Relaxed structures: SnPSe3

In SnPSe3, every Sn atom was replaced by Si, Ge or Pb. Each began in the structure of SnPSe3, and the atoms and the lattice relaxed within its symmetry.

PbPSe3 (P21/c), relaxed in PBE (VASP):
{"group": "P2_1/c", "cell": {"a": 7.152, "b": 7.812, "c": 11.945, "beta": 124.72}, "sites": [["P", "4e", 0.3773, 0.1071, 0.4369], ["Pb", "4e", 0.2855, 0.6185, 0.2554], ["Se", "4e", 0.1247, 0.5015, 0.7333], ["Se", "4e", 0.2316, 0.2015, 0.5467], ["Se", "4e", 0.3958, 0.6943, 0.5572]]}

PbPSe3 (P21/c), held on the lattice of SnPSe3, relaxed in PBE (VASP):
{"group": "P2_1/c", "cell": {"a": 6.959, "b": 7.866, "c": 12.031, "beta": 124.22}, "sites": [["P", "4e", 0.3757, 0.106, 0.4369], ["Pb", "4e", 0.2919, 0.6172, 0.2528], ["Se", "4e", 0.1263, 0.5044, 0.7359], ["Se", "4e", 0.2189, 0.1979, 0.5429], ["Se", "4e", 0.394, 0.6949, 0.557]]}
